Relaxed structures: La5Sb3

In La5Sb3, every Sb atom was replaced by As, Sn or Bi. Each began in the structure of La5Sb3, and the atoms and the lattice relaxed within its symmetry.

La5Sn3 (P63/mcm), relaxed in PBEsol (VASP):
{"group": "P6_3/mcm", "cell": {"a": 9.433, "c": 6.812}, "sites": [["La", "4d", "1/3", "2/3", 0], ["La", "6g", 0, 0.2473, 0.25], ["Sn", "6g", 0, 0.3911, 0.75]]}

La5Bi3 (P63/mcm), relaxed in PBEsol (VASP):
{"group": "P6_3/mcm", "cell": {"a": 9.602, "c": 6.613}, "sites": [["Bi", "6g", 0, 0.3848, 0.75], ["La", "4d", "1/3", "2/3", 0], ["La", "6g", 0, 0.2538, 0.25]]}

La5As3 (P63/mcm), held on the lattice of La5Sb3, relaxed in PBEsol (VASP):
{"group": "P6_3/mcm", "cell": {"a": 9.445, "c": 6.538}, "sites": [["As", "6g", 0, 0.373, 0.75], ["La", "4d", "1/3", "2/3", 0], ["La", "6g", 0, 0.2667, 0.25]]}
